Relaxed structures: Ge3BiGaTe6

One point defect at a time was put into Ge3BiGaTe6: Ge vacancy (site 2 of 3); Te vacancy (site 2 of 6); Cu interstitial. The perfect cell has 33 atoms. Its lattice was held, and the atoms relaxed.

Ge3BiGaTe6 (Cm), relaxed in r2SCAN+rVV10 (our DFT code):
{"group": "Cm", "cell": {"a": 7.184, "b": 4.148, "c": 21.28, "beta": 96.46}, "sites": [["Bi", "2a", 0.0005, 0, 0.0019], ["Ga", "2a", 0.2287, 0.5, 0.1885], ["Ge", "2a", 0.046, 0.5, 0.6374], ["Ge", "2a", 0.2706, 0, 0.8122], ["Ge", "2a", 0.4533, 0, 0.3583], ["Te", "2a", 0.0841, 0, 0.254], ["Te", "2a", 0.137, 0.5, 0.9108], ["Te", "2a", 0.1901, 0, 0.5701], ["Te", "2a", 0.3091, 0.5, 0.4261], ["Te", "2a", 0.3676, 0, 0.1009], ["Te", "2a", 0.414, 0.5, 0.7428]]}

A neutral Ge vacancy (site 2 of 3) in Ge3BiGaTe6 (Cm), 33-atom cell, relaxed in r2SCAN+rVV10 (our DFT code):
32
Lattice="-6.2216 -3.592 0 6.2216 -3.592 0 2.0739 1.1973 21.1445" pbc="T T T"
Te 0.013 -4.782 1.873
Te -2.065 -1.197 1.874
Te 2.079 -1.189 1.874
Ge -4.133 -2.387 4.002
Ge 0.014 -2.386 4.002
Ge 4.159 -2.388 4.007
Te -2.06 -3.586 5.466
Te 2.088 -3.584 5.468
Te 6.234 -3.583 5.466
Ge 0.013 -4.782 7.726
Ge -2.063 -1.192 7.761
Ge 2.084 -1.191 7.761
Te 2.067 -5.97 9.174
Te 0.011 -2.41 9.174
Te 4.177 -2.378 9.172
Te -2.095 -3.594 12.2
Te 2.078 -3.59 12.18
Te -0.012 -0.017 12.2
Ge 4.132 -4.795 13.335
Ge 2.061 -1.208 13.335
Te 2.049 -6 15.76
Te -0.024 -2.409 15.76
Te 4.119 -2.411 15.768
Ga -2.112 -3.603 17.094
Ga 2.047 -3.607 17.1
Ga -0.028 -0.027 17.094
Te 0.018 -4.779 19
Te 4.163 -4.78 19.014
Te 2.09 -1.189 19.014
Bi -4.147 -2.394 21.099
Bi 0.001 -2.394 21.099
Bi 4.149 -2.394 21.102

A neutral Ge vacancy (site 2 of 3) in Ge3BiGaTe6 (Cm), 33-atom cell, relaxed in rVV10 (our DFT code):
32
Lattice="-6.3905 -3.6895 0 6.3905 -3.6895 0 2.1302 1.2298 21.4512" pbc="T T T"
Te 0.006 -4.916 1.884
Te -2.129 -1.234 1.885
Te 2.127 -1.227 1.885
Ge -4.256 -2.459 4.097
Ge 0.003 -2.456 4.097
Ge 4.26 -2.46 4.099
Te -2.128 -3.689 5.592
Te 2.134 -3.687 5.592
Te 6.392 -3.688 5.592
Ge 0.005 -4.917 7.952
Ge -2.126 -1.227 7.969
Ge 2.135 -1.227 7.969
Te 2.118 -6.138 9.414
Te 0.004 -2.476 9.414
Te 4.281 -2.448 9.413
Te -2.087 -3.693 12.276
Te 2.123 -3.694 12.266
Te 6.409 -3.65 12.276
Ge 4.276 -4.906 13.454
Ge 2.15 -1.223 13.454
Te 2.101 -6.152 15.915
Te -0.017 -2.484 15.915
Te 4.242 -2.47 15.931
Ga -2.172 -3.687 17.271
Ga 2.114 -3.699 17.288
Ga -0.019 -0.038 17.271
Te 0.008 -4.915 19.309
Te -2.124 -1.229 19.318
Te 2.134 -1.226 19.318
Bi 2.124 -6.149 21.386
Bi -0.003 -2.466 21.386
Bi 4.259 -2.46 21.391

A neutral Ge vacancy (site 2 of 3) in Ge3BiGaTe6 (Cm), 33-atom cell, relaxed in LDA (CP2K):
32
Lattice="-6.1768 -3.5662 0 6.1768 -3.5662 0 2.0589 1.1887 20.4982" pbc="T T T"
Te 0.003 -4.753 1.919
Te -2.061 -1.197 1.92
Te 2.051 -1.187 1.92
Ge -4.112 -2.38 3.897
Ge 0.001 -2.372 3.897
Ge 4.113 -2.38 3.904
Te -2.056 -3.571 5.395
Te 2.054 -3.569 5.397
Te 6.174 -3.561 5.395
Ge 0.005 -4.752 7.55
Ge -2.056 -1.188 7.536
Ge 2.061 -1.187 7.536
Te 2.055 -5.94 8.981
Te 0.001 -2.383 8.981
Te 4.126 -2.373 8.978
Te -2.025 -3.576 11.706
Te 2.052 -3.57 11.681
Te 6.185 -3.532 11.706
Ge 4.122 -4.748 12.9
Ge 2.067 -1.188 12.9
Te 2.051 -5.942 15.157
Te -0.003 -2.385 15.157
Te 4.103 -2.386 15.163
Ga -2.086 -3.558 16.509
Ga 2.065 -3.563 16.531
Ga -0.007 -0.027 16.509
Te 0.003 -4.753 18.399
Te 4.118 -4.754 18.418
Te 2.06 -1.189 18.418
Bi 2.055 -5.942 20.459
Bi -0.001 -2.382 20.459
Bi 4.117 -2.378 20.46

A neutral Te vacancy (site 2 of 6) in Ge3BiGaTe6 (Cm), 33-atom cell, relaxed in r2SCAN+rVV10 (our DFT code):
32
Lattice="-6.2216 -3.592 0 6.2216 -3.592 0 2.0739 1.1973 21.1445" pbc="T T T"
Te 0 -4.79 1.86
Te -2.075 -1.198 1.87
Te 2.073 -1.197 1.86
Ge -4.143 -2.392 3.968
Ge -0.005 -2.391 3.969
Ge 4.148 -2.401 3.969
Te -2.074 -3.595 5.438
Te 2.071 -3.591 5.438
Te 0.002 0.001 5.439
Ge 0.001 -4.786 7.686
Ge -2.076 -1.198 7.686
Ge 2.078 -1.198 7.686
Te -4.159 -2.401 9.117
Te 0 -2.378 9.116
Te 4.162 -2.403 9.116
Te -2.075 -3.593 12.161
Te 2.073 -3.592 12.161
Ge -0.001 -4.504 13.736
Ge -2.322 -1.341 13.735
Ge 2.321 -1.341 13.736
Te -4.1 -2.367 15.623
Te 0.001 -2.449 15.621
Te 4.101 -2.367 15.621
Ga -2.072 -3.592 17.136
Ga 2.075 -3.59 17.136
Ga 0 0 17.36
Te -0.001 -4.751 18.964
Te -2.109 -1.218 18.966
Te 2.107 -1.218 18.964
Bi -4.149 -2.396 21.086
Bi 0 -2.395 21.079
Bi 4.148 -2.394 21.079

A neutral Te vacancy (site 2 of 6) in Ge3BiGaTe6 (Cm), 33-atom cell, relaxed in rVV10 (our DFT code):
32
Lattice="-6.3905 -3.6895 0 6.3905 -3.6895 0 2.1302 1.2298 21.4512" pbc="T T T"
Te 0.001 -4.92 1.858
Te -2.13 -1.23 1.878
Te 2.13 -1.229 1.858
Ge -4.258 -2.459 4.074
Ge -0.005 -2.455 4.075
Ge 4.261 -2.466 4.075
Te -2.131 -3.691 5.566
Te 2.128 -3.689 5.566
Te 0 0 5.564
Ge 0.001 -4.912 7.914
Ge -2.135 -1.233 7.913
Ge 2.137 -1.233 7.914
Te -4.275 -2.468 9.364
Te 4.277 -2.469 9.364
Te 0 -2.44 9.364
Te -2.131 -3.689 12.214
Te 2.13 -3.69 12.214
Ge -0.001 -4.614 13.843
Ge -2.395 -1.383 13.841
Ge 2.394 -1.383 13.843
Te 0.001 -2.494 15.749
Te -4.231 -2.443 15.748
Te 4.231 -2.442 15.749
Ga -2.131 -3.689 17.303
Ga 2.131 -3.69 17.303
Ga -0.001 0 17.606
Te 0 -4.868 19.28
Te -2.174 -1.255 19.281
Te 2.175 -1.256 19.28
Bi -4.266 -2.463 21.38
Bi 0.001 -2.454 21.373
Bi 4.266 -2.462 21.373

A neutral Te vacancy (site 2 of 6) in Ge3BiGaTe6 (Cm), 33-atom cell, relaxed in LDA (CP2K):
32
Lattice="-6.1768 -3.5662 0 6.1768 -3.5662 0 2.0589 1.1887 20.4982" pbc="T T T"
Te 0 -4.756 1.898
Te -2.059 -1.189 1.902
Te 2.059 -1.188 1.898
Ge -4.117 -2.377 3.874
Ge -0.003 -2.372 3.874
Ge 4.121 -2.383 3.874
Te -2.059 -3.568 5.362
Te 2.057 -3.565 5.362
Te 0.002 0.001 5.359
Ge 0.002 -4.744 7.468
Ge -2.064 -1.191 7.467
Ge 2.069 -1.192 7.468
Te -4.129 -2.384 8.902
Te 0.001 -2.359 8.904
Te 4.134 -2.386 8.904
Te -2.062 -3.568 11.649
Te 2.056 -3.567 11.649
Ge -0.003 -4.473 13.245
Ge -2.304 -1.33 13.24
Ge 2.301 -1.332 13.245
Te -4.108 -2.372 15.05
Te -0.001 -2.389 15.051
Te 4.107 -2.373 15.051
Ga -2.06 -3.566 16.582
Ga 2.059 -3.567 16.582
Ga 0 0 16.78
Te -0.001 -4.723 18.373
Te -2.086 -1.205 18.372
Te 2.086 -1.206 18.373
Bi -4.118 -2.378 20.462
Bi 0.002 -2.378 20.454
Bi 4.118 -2.376 20.454

A neutral Cu interstitial in Ge3BiGaTe6 (Cm), 33-atom cell, relaxed in r2SCAN+rVV10 (our DFT code):
34
Lattice="-6.2216 -3.592 0 6.2216 -3.592 0 2.0739 1.1973 21.1445" pbc="T T T"
Te 0.003 -4.788 1.915
Te -2.072 -1.198 1.911
Te 2.074 -1.195 1.911
Ge 2.075 -5.984 3.942
Ge 0.003 -2.395 3.942
Ge 4.151 -2.393 3.943
Te -2.079 -3.587 5.44
Te 2.083 -3.587 5.44
Te 0.001 -0.007 5.44
Ge 0.003 -4.788 7.565
Ge 4.15 -4.787 7.61
Ge 2.077 -1.197 7.61
Te 2.058 -5.975 9.07
Te 0.002 -2.415 9.07
Te 4.168 -2.383 9.07
Cu 0.008 -4.785 10.615
Te -2.057 -3.607 12.143
Te 2.051 -3.605 12.144
Te 6.217 -3.57 12.143
Ge -2.078 -1.201 13.624
Ge 2.068 -1.199 13.624
Ge -0.004 -4.792 13.663
Te -4.145 -2.402 15.747
Te -0.005 -2.388 15.747
Te 4.134 -2.403 15.747
Ga -2.074 -3.598 17.176
Ga 2.063 -3.599 17.177
Ga 6.216 -3.589 17.176
Te 0.003 -4.788 19.038
Te -2.068 -1.196 19.037
Te 2.078 -1.193 19.037
Bi -4.146 -2.393 21.098
Bi 0.002 -2.394 21.098
Bi 4.148 -2.395 21.1

A neutral Cu interstitial in Ge3BiGaTe6 (Cm), 33-atom cell, relaxed in rVV10 (our DFT code):
34
Lattice="-6.3905 -3.6895 0 6.3905 -3.6895 0 2.1302 1.2298 21.4512" pbc="T T T"
Te 0.003 -4.918 1.929
Te -2.128 -1.229 1.929
Te 2.132 -1.228 1.929
Ge -4.259 -2.458 4.028
Ge 0.002 -2.459 4.028
Ge 4.262 -2.459 4.029
Te -2.136 -3.685 5.547
Te 2.14 -3.684 5.548
Te 0.001 -0.008 5.547
Ge 0.001 -4.919 7.755
Ge 4.261 -4.918 7.784
Ge 2.132 -1.23 7.784
Te 2.13 -6.148 9.269
Te 0.001 -2.46 9.269
Te 4.263 -2.458 9.27
Cu 0.009 -4.914 10.753
Te -2.127 -3.695 12.239
Te 2.124 -3.693 12.238
Te 6.388 -3.684 12.239
Ge -2.132 -1.233 13.747
Ge 2.127 -1.23 13.747
Ge -0.002 -4.921 13.774
Te -4.254 -2.469 15.935
Te 4.242 -2.47 15.936
Te -0.005 -2.45 15.935
Ga -2.127 -3.698 17.387
Ga 2.113 -3.699 17.394
Ga 6.385 -3.682 17.387
Te 0.005 -4.916 19.372
Te -2.125 -1.227 19.369
Te 2.135 -1.227 19.369
Bi -4.257 -2.459 21.406
Bi 0.002 -2.457 21.406
Bi 4.259 -2.46 21.409

A neutral Cu interstitial in Ge3BiGaTe6 (Cm), 33-atom cell, relaxed in LDA (CP2K):
34
Lattice="-6.1768 -3.5662 0 6.1768 -3.5662 0 2.0589 1.1887 20.4982" pbc="T T T"
Te -0.002 -4.756 1.936
Te -2.058 -1.191 1.938
Te 2.057 -1.187 1.938
Ge 2.062 -5.94 3.828
Ge 0.004 -2.376 3.828
Ge 4.122 -2.375 3.827
Te -2.066 -3.56 5.345
Te 2.071 -3.559 5.346
Te 0.002 -0.009 5.345
Ge 0.002 -4.753 7.339
Ge -2.056 -1.188 7.37
Ge 2.061 -1.187 7.37
Te 2.058 -5.941 8.844
Te 0.002 -2.38 8.844
Te 4.121 -2.375 8.844
Cu 0.001 -4.754 10.268
Te -2.054 -3.572 11.699
Te 2.053 -3.57 11.698
Te 6.174 -3.559 11.699
Ge 0 -4.755 13.219
Ge -2.061 -1.191 13.189
Ge 2.056 -1.19 13.189
Te -4.111 -2.384 15.188
Te -0.003 -2.369 15.188
Te 4.101 -2.387 15.185
Ga -2.056 -3.573 16.63
Ga 2.05 -3.571 16.629
Ga 6.172 -3.56 16.63
Te 0.001 -4.755 18.445
Te 4.119 -4.751 18.441
Te 2.063 -1.19 18.441
Bi -4.117 -2.378 20.458
Bi 0 -2.377 20.458
Bi 4.118 -2.378 20.467
